Relaxed structures: Pt2SSe3

The amount of In in Pt2SSe3 was varied, by putting it in place of one Pt atom (next to 2 S and 4 Se) in cells of 24 and 12 atoms. In each cell the atoms and the lattice relaxed.

Pt2SSe3 (Pm), relaxed in PBE+D3(BJ) (VASP):
{"group": "Pm", "cell": {"a": 4.8, "b": 3.721, "c": 6.446, "beta": 90.14}, "sites": [["Pt", "1a", 0.9928, 0, 0.4956], ["Pt", "1b", 0.9976, 0.5, 0.0045], ["S", "1b", 0.754, 0.5, 0.331], ["Se", "1a", 0.2751, 0, 0.1667], ["Se", "1a", 0.7241, 0, 0.8352], ["Se", "1b", 0.2564, 0.5, 0.667]]}

In substituting for Pt (next to 2 S and 4 Se) in Pt2SSe3 (Pm), 12.5% In, relaxed in PBE+D3(BJ) (VASP):
24
Lattice="-4.8828 0 6.4538 4.9246 0 6.4882 -4.9037 7.5061 -0.0172" pbc="T T T"
Se -3.576 5.501 2.078
In -0.144 0 3.277
Pt -0.009 3.786 3.265
S -1.152 5.652 4.329
S -1.263 2.071 4.41
S -6.167 5.435 4.392
Se -3.51 0 5.343
Se 1.331 3.726 5.403
Se -3.572 3.78 5.386
Se 1.307 0 5.494
Pt -4.848 1.882 6.401
Pt -4.931 5.617 6.448
Pt 0.056 5.624 6.418
Pt -0.027 1.889 6.466
Se 3.604 0 7.397
Se -6.181 3.719 7.521
Se -1.277 3.787 7.538
Se -1.34 0 7.572
Se -3.555 2.005 8.549
Se 1.27 1.858 8.614
Se -3.634 5.648 8.597
Pt 0.012 0 9.732
Pt 0.012 3.72 9.736
S -1.132 1.854 10.8

In substituting for Pt (next to 2 S and 4 Se) in Pt2SSe3 (Pm), 12.5% In, relaxed in r2SCAN+rVV10 (VASP):
24
Lattice="-5.2376 0 6.4176 5.2675 0 6.4405 -5.2526 7.4473 -0.0115" pbc="T T T"
Se -3.903 5.455 2.07
Pt -0.01 3.751 3.241
In -0.136 0 3.252
S -1.168 5.603 4.3
S -1.288 2.05 4.379
S -6.54 5.397 4.367
Se -3.864 0 5.316
Se 1.334 3.694 5.364
Se -3.918 3.753 5.353
Se 1.324 0 5.482
Pt -5.203 1.868 6.37
Pt -0.035 1.876 6.425
Pt -5.287 5.571 6.414
Pt 0.049 5.579 6.382
Se 3.919 0 7.326
Se -1.353 0 7.518
Se -6.55 3.685 7.482
Se -1.297 3.762 7.494
Se -3.888 1.992 8.499
Se -3.98 5.599 8.548
Se 1.273 1.848 8.56
Pt 0.005 0 9.666
Pt 0.005 3.696 9.67
S -1.153 1.845 10.729

In substituting for Pt (next to 2 S and 4 Se) in Pt2SSe3 (Pm), 12.5% In, relaxed in vdW-DF2 (SIESTA) (doubtful: it relaxed to a cell whose proportions differ from the given one's by over 8%):
24
Lattice="-5.6531 0 6.6741 5.6955 0 6.7051 -5.6743 7.7408 -0.0155" pbc="T T T"
Se -4.252 5.669 2.141
In -0.134 0 3.377
Pt -0.015 3.898 3.38
S -1.241 5.822 4.472
S -1.338 2.133 4.572
S -7.012 5.607 4.556
Se -4.196 0 5.53
Se -4.23 3.888 5.559
Se 1.445 3.853 5.575
Se 1.44 0 5.704
Pt -5.641 1.944 6.616
Pt 0.033 5.797 6.632
Pt -0.014 1.952 6.681
Pt -5.688 5.789 6.665
Se 4.231 0 7.616
Se -1.436 0 7.816
Se -7.075 3.845 7.787
Se -1.4 3.896 7.802
Se -4.231 2.072 8.83
Se 1.375 1.921 8.916
Se -4.299 5.82 8.9
Pt 0.004 0 10.065
Pt 0.006 3.843 10.07
S -1.219 1.918 11.162

In substituting for Pt (next to 2 S and 4 Se) in Pt2SSe3 (Pm), 25% In, relaxed in PBE+D3(BJ) (VASP):
12
Lattice="-4.8896 3.7858 -0.0414 4.8896 3.7858 0.0414 -0.0525 3.7858 -6.5329" pbc="T T T"
Se -1.336 7.572 -5.458
Se 3.478 7.572 -5.529
Se -3.609 5.558 -4.49
Se 1.281 5.8 -4.449
In -0.148 3.786 -3.215
Pt -0.041 7.572 -3.241
S -1.273 5.846 -2.067
S 3.616 5.512 -2.026
Se -3.585 3.786 -1.126
Se 1.357 3.786 -1
Pt -0.001 1.891 -0.032
Pt -0.001 5.681 -0.032

In substituting for Pt (next to 2 S and 4 Se) in Pt2SSe3 (Pm), 25% In, relaxed in r2SCAN+rVV10 (VASP):
12
Lattice="-5.121 3.766 -0.0428 5.121 3.766 0.0428 -0.0572 3.766 -6.5043" pbc="T T T"
Se 3.689 7.532 -5.509
Se -1.337 7.532 -5.428
Se -3.833 5.533 -4.467
Se 1.288 5.764 -4.424
In -0.147 3.766 -3.205
Pt -0.039 7.532 -3.23
S -1.282 5.807 -2.064
S 3.839 5.491 -2.021
Se -3.823 3.766 -1.129
Se 1.364 3.766 -0.988
Pt -0.002 1.881 -0.028
Pt -0.002 5.651 -0.028

In substituting for Pt (next to 2 S and 4 Se) in Pt2SSe3 (Pm), 25% In, relaxed in vdW-DF2 (SIESTA) (doubtful: it relaxed to a cell whose proportions differ from the given one's by over 8%):
12
Lattice="-5.5509 3.9255 -0.0504 5.5509 3.9255 0.0504 -0.0697 3.9255 -6.7784" pbc="T T T"
Se -1.45 7.851 -5.657
Se 4.008 7.851 -5.73
Se -4.195 5.773 -4.659
Se 1.355 6.004 -4.609
Pt -0.053 7.851 -3.357
In -0.157 3.925 -3.344
S 4.204 5.724 -2.096
S -1.347 6.052 -2.146
Se -4.155 3.925 -1.184
Se 1.455 3.925 -1.041
Pt -0.006 1.961 -0.036
Pt -0.006 5.89 -0.036
